Relaxed structures: Hf4NbC2N3

In Hf4NbC2N3, one C atom in 6 (site 1 of 2) was replaced by H, Si or Cl. All runs used one cell of 30 atoms, in which the atoms and the lattice relaxed.

Hf4NbC2N3 (Cm), relaxed in PBEsol:
{"group": "Cm", "cell": {"a": 10.112, "b": 4.516, "c": 7.139, "beta": 134.87}, "sites": [["C", "2a", 0.3002, 0, 0.2005], ["C", "2a", 0.4983, 0, 0.999], ["Hf", "2a", 0.0042, 0, 0.0036], ["Hf", "2a", 0.2041, 0, 0.802], ["Hf", "2a", 0.3018, 0.5, 0.2048], ["Hf", "2a", 0.4004, 0, 0.6033], ["N", "2a", 0.1004, 0, 0.4003], ["N", "2a", 0.2001, 0.5, 0.8016], ["N", "2a", 0.4022, 0.5, 0.5999], ["Nb", "2a", 0.0882, 0.5, 0.3851]]}

Hf4NbC2N3 (Cm), relaxed in HSE06:
{"group": "Cm", "cell": {"a": 10.165, "b": 4.534, "c": 7.171, "beta": 134.84}, "sites": [["C", "2a", 0.2995, 0, 0.2005], ["C", "2a", 0.4975, 0, 0.9972], ["Hf", "2a", 0.0059, 0, 0.0054], ["Hf", "2a", 0.2059, 0, 0.8035], ["Hf", "2a", 0.3018, 0.5, 0.2057], ["Hf", "2a", 0.401, 0, 0.6044], ["N", "2a", 0.1002, 0, 0.4008], ["N", "2a", 0.2003, 0.5, 0.8019], ["N", "2a", 0.4029, 0.5, 0.5997], ["Nb", "2a", 0.0849, 0.5, 0.3809]]}

H substituting for C (site 1 of 2) in Hf4NbC2N3 (Cm), 1 in 6, relaxed in r2SCAN:
30
Lattice="-5.072 0 -5.0839 5.0844 0 -5.0963 5.0782 -6.7945 -0.0062" pbc="T T T"
Hf 3.069 -4.514 -9.134
Nb 1.064 -2.307 -8.23
N 1.023 0 -8.129
Hf -1.019 0 -7.193
N 4.043 -4.539 -7.134
N -1.035 -2.256 -7.128
Hf 4.065 -2.277 -7.123
Hf 2.022 -4.531 -6.086
N 7.123 -4.52 -6.111
N 2.045 -2.274 -6.105
N -3.014 0 -6.118
Hf 2.024 0 -6.073
C 0.016 -4.529 -5.107
Hf 5.074 -4.499 -5.084
Hf -0.004 -2.295 -5.078
C 5.095 -2.265 -5.114
Hf 5.054 0 -5.102
H 0.091 0 -5.032
C 3.069 -4.542 -4.087
C -2.009 -2.252 -4.08
C 3.065 0 -4.073
Hf 3.063 -2.28 -4.044
Hf -2.101 0 -3.981
Nb 1.057 -4.487 -3.14
N 6.097 -4.535 -3.05
Nb 1.045 0 -3.143
N 1.019 -2.259 -3.044
Hf 4.059 -4.517 -2.033
N -1.074 0 -2.017
Hf 2.016 -2.264 -0.996

H substituting for C (site 1 of 2) in Hf4NbC2N3 (Cm), 1 in 6, relaxed in PBEsol:
30
Lattice="-5.0397 0 -5.0503 5.0484 0 -5.059 5.0441 -6.7567 -0.0044" pbc="T T T"
Hf 3.039 -4.493 -9.075
Nb 1.047 -2.294 -8.152
N 1.013 0 -8.076
N 4.027 -4.515 -7.084
Hf 4.036 -2.261 -7.076
N -1.017 -2.242 -7.079
Hf -1.014 0 -7.142
Hf 2.011 -4.5 -6.057
N 7.066 -4.503 -6.067
N 2.022 -2.253 -6.063
N -3.002 0 -6.074
Hf 2.036 0 -6.054
C 0.016 -4.499 -5.062
Hf 5.039 -4.47 -5.052
C 5.06 -2.258 -5.066
Hf 5.027 0 -5.062
Hf -0.005 -2.287 -5.047
H 0.088 0 -5.001
C 3.037 -4.515 -4.054
C -2.007 -2.242 -4.05
Hf 3.034 -2.263 -4.02
Hf -2.095 0 -3.976
C 3.023 0 -4.042
Nb 1.043 -4.463 -3.097
Nb 1.047 0 -3.056
N 6.05 -4.513 -3.034
N 1.006 -2.244 -3.03
Hf 4.032 -4.496 -2.021
N -1.052 0 -2.017
Hf 2.007 -2.257 -1.002

H substituting for C (site 1 of 2) in Hf4NbC2N3 (Cm), 1 in 6, relaxed in HSE06:
30
Lattice="-5.0664 0 -5.078 5.076 0 -5.0876 5.0712 -6.7821 -0.0048" pbc="T T T"
Hf 3.067 -4.503 -9.118
Nb 1.057 -2.311 -8.222
N 1.018 0 -8.113
Hf -1.024 0 -7.193
N 4.036 -4.534 -7.125
Hf 4.056 -2.278 -7.11
N -1.035 -2.248 -7.12
Hf 2.015 -4.523 -6.074
N 7.107 -4.514 -6.104
N 2.035 -2.268 -6.099
N -3.007 0 -6.108
Hf 2.021 0 -6.062
C 0.016 -4.525 -5.098
Hf 5.065 -4.487 -5.076
Hf -0.006 -2.296 -5.071
C 5.088 -2.257 -5.103
Hf 5.045 0 -5.099
H 0.102 0 -5.007
C 3.064 -4.536 -4.079
C -2.007 -2.246 -4.074
C 3.056 0 -4.073
Hf 3.062 -2.279 -4.035
Hf -2.102 0 -3.972
Nb 1.053 -4.471 -3.139
Nb 1.048 0 -3.136
N 6.089 -4.53 -3.048
N 1.018 -2.252 -3.043
Hf 4.051 -4.504 -2.027
N -1.072 0 -2.018
Hf 2.01 -2.259 -0.992

Si substituting for C (site 1 of 2) in Hf4NbC2N3 (Cm), 1 in 6, relaxed in r2SCAN:
30
Lattice="-5.1366 0 -5.1334 5.1669 0 -5.1637 5.1518 -6.89 -0.0152" pbc="T T T"
Hf 3.112 -4.596 -9.246
Nb 1.122 -2.276 -8.34
N 1.017 0 -8.226
Hf -1.025 0 -7.299
N 4.101 -4.557 -7.235
N -1.051 -2.333 -7.22
Hf 4.161 -2.288 -7.223
Hf 2.049 -4.594 -6.169
N 7.259 -4.566 -6.201
N 2.107 -2.324 -6.185
Hf 2.151 0 -6.214
N -3.07 0 -6.108
C 0.023 -4.622 -5.18
C 5.175 -2.268 -5.196
Hf 5.122 -4.461 -5.143
Hf -0.029 -2.429 -5.128
Si 0.011 0 -5.087
Hf 5.126 0 -5.144
C 3.129 0 -4.16
C 3.102 -4.569 -4.127
C -2.05 -2.321 -4.112
Hf 3.097 -2.294 -4.097
Hf -2.211 0 -4.054
Nb 1.107 -4.614 -3.191
N 6.2 -4.537 -3.088
N 1.049 -2.353 -3.073
Nb 1.216 0 -3.034
Hf 4.146 -4.602 -2.075
N -1.055 0 -2.046
Hf 2.034 -2.296 -1.02

Si substituting for C (site 1 of 2) in Hf4NbC2N3 (Cm), 1 in 6, relaxed in PBEsol:
30
Lattice="-5.1027 0 -5.1048 5.1216 0 -5.1238 5.1122 -6.8494 -0.0095" pbc="T T T"
Hf 3.075 -4.566 -9.188
Nb 1.087 -2.273 -8.26
N 0.994 0 -8.169
Hf -1.027 0 -7.259
N 4.075 -4.536 -7.184
N -1.037 -2.313 -7.175
Hf 4.122 -2.274 -7.175
N 7.19 -4.543 -6.156
Hf 2.143 0 -6.182
Hf 2.038 -4.568 -6.132
N 2.077 -2.306 -6.147
N -3.046 0 -6.07
C 0.02 -4.599 -5.134
Hf 5.089 -4.427 -5.115
Hf -0.023 -2.422 -5.106
C 5.133 -2.251 -5.143
Hf 5.09 0 -5.11
Si 0.007 0 -5.049
C 3.066 -4.547 -4.095
C -2.046 -2.303 -4.085
Hf 3.065 -2.283 -4.074
C 3.081 0 -4.124
Hf -2.208 0 -4.028
Nb 1.077 -4.576 -3.146
N 6.146 -4.523 -3.068
N 1.034 -2.326 -3.059
Nb 1.183 0 -2.981
Hf 4.113 -4.575 -2.061
N -1.027 0 -2.043
Hf 2.028 -2.282 -1.018

Si substituting for C (site 1 of 2) in Hf4NbC2N3 (Cm), 1 in 6, relaxed in HSE06:
30
Lattice="-5.1273 0 -5.1231 5.1593 0 -5.155 5.1433 -6.8793 -0.016" pbc="T T T"
Hf 3.105 -4.592 -9.227
Nb 1.125 -2.259 -8.326
N 1.02 0 -8.21
Hf -1.02 0 -7.283
N 4.098 -4.549 -7.225
N -1.045 -2.33 -7.209
Hf 4.16 -2.281 -7.212
Hf 2.046 -4.588 -6.161
N 7.243 -4.559 -6.195
N 2.1 -2.32 -6.179
Hf 2.148 0 -6.205
N -3.064 0 -6.101
C 0.027 -4.614 -5.167
C 5.17 -2.265 -5.183
Hf 5.113 -4.453 -5.132
Hf -0.031 -2.426 -5.116
Si 0.015 0 -5.071
Hf 5.116 0 -5.132
C 3.121 0 -4.15
C 3.094 -4.562 -4.119
C -2.049 -2.318 -4.103
Hf 3.089 -2.287 -4.088
Hf -2.21 0 -4.05
Nb 1.109 -4.62 -3.187
N 6.192 -4.518 -3.085
N 1.048 -2.361 -3.069
Nb 1.217 0 -3.022
Hf 4.144 -4.598 -2.073
N -1.052 0 -2.045
Hf 2.03 -2.291 -1.021

Cl substituting for C (site 1 of 2) in Hf4NbC2N3 (Cm), 1 in 6, relaxed in r2SCAN:
30
Lattice="-5.133 0 -5.135 5.1375 0 -5.1396 5.1353 -6.8911 -0.0023" pbc="T T T"
Hf -0.013 0 -10.255
Hf 3.057 -4.589 -9.242
Nb 1.08 -2.314 -8.287
N 0.972 0 -8.152
Hf -1.104 0 -7.371
N 4.085 -4.595 -7.184
N -1.05 -2.296 -7.182
Hf 4.141 -2.303 -7.228
Hf 2.247 0 -6.208
Hf 2.044 -4.603 -6.142
N 7.178 -4.62 -6.144
N 2.042 -2.271 -6.142
N -3.006 0 -6.059
C -0.005 -4.636 -5.171
C 5.13 -2.255 -5.173
Hf 5.094 -4.377 -5.129
Hf -0.042 -2.514 -5.126
Cl 0.015 0 -5.075
C 3.083 0 -4.168
C 3.113 -4.591 -4.124
C -2.022 -2.3 -4.122
Hf 3.055 -2.302 -4.105
Hf -2.295 0 -4.036
Nb 1.078 -4.577 -3.15
N 6.155 -4.611 -3.109
N 1.019 -2.28 -3.107
Nb 1.233 0 -2.895
Hf 4.139 -4.588 -2.09
N -1.044 0 -2.1
Hf 2.042 -2.288 -1.005

Cl substituting for C (site 1 of 2) in Hf4NbC2N3 (Cm), 1 in 6, relaxed in PBEsol:
30
Lattice="-5.099 0 -5.1 5.0971 0 -5.0982 5.0981 -6.8464 0.0009" pbc="T T T"
Hf 3.036 -4.562 -9.172
Nb 1.053 -2.309 -8.206
N 0.967 0 -8.103
Hf -1.078 0 -7.304
Hf 4.099 -2.283 -7.165
N 4.058 -4.567 -7.137
N -1.04 -2.279 -7.138
Hf 2.221 0 -6.17
Hf 2.029 -4.561 -6.105
N 7.125 -4.583 -6.106
N 2.027 -2.263 -6.107
N -2.998 0 -6.036
C -0.001 -4.606 -5.116
Hf 5.06 -4.365 -5.098
Hf -0.038 -2.481 -5.099
C 5.097 -2.24 -5.115
Hf 5.085 0 -5.087
Cl 0.02 0 -5.027
C 3.071 -4.562 -4.087
C -2.027 -2.285 -4.088
Hf 3.037 -2.284 -4.072
C 3.04 0 -4.115
Hf -2.268 0 -4.019
N 6.11 -4.581 -3.081
Nb 1.054 -4.537 -3.107
N 1.012 -2.266 -3.082
Nb 1.183 0 -2.859
Hf 4.1 -4.564 -2.066
N -1.013 0 -2.09
Hf 2.03 -2.285 -1.006

Cl substituting for C (site 1 of 2) in Hf4NbC2N3 (Cm), 1 in 6, relaxed in HSE06:
30
Lattice="-5.1231 0 -5.124 5.1297 0 -5.1307 5.1264 -6.8749 -0.0033" pbc="T T T"
Hf 3.053 -4.578 -9.226
Nb 1.095 -2.289 -8.261
N 0.965 0 -8.139
Hf -1.111 0 -7.356
N 4.078 -4.584 -7.175
N -1.049 -2.291 -7.172
Hf 4.129 -2.293 -7.22
Hf 2.233 0 -6.204
Hf 2.038 -4.599 -6.125
N 7.165 -4.607 -6.127
N 2.039 -2.268 -6.123
N -3.001 0 -6.049
C -0.004 -4.622 -5.16
C 5.122 -2.253 -5.163
Hf 5.084 -4.371 -5.121
Hf -0.043 -2.504 -5.118
Cl 0.016 0 -5.064
Hf 5.11 0 -5.111
C 3.084 0 -4.163
C 3.114 -4.58 -4.119
C -2.012 -2.295 -4.115
Hf 3.05 -2.297 -4.099
Hf -2.281 0 -4.026
Nb 1.091 -4.586 -3.133
N 6.149 -4.587 -3.099
N 1.023 -2.288 -3.096
Nb 1.231 0 -2.909
Hf 4.126 -4.582 -2.092
N -1.037 0 -2.093
Hf 2.035 -2.275 -0.998
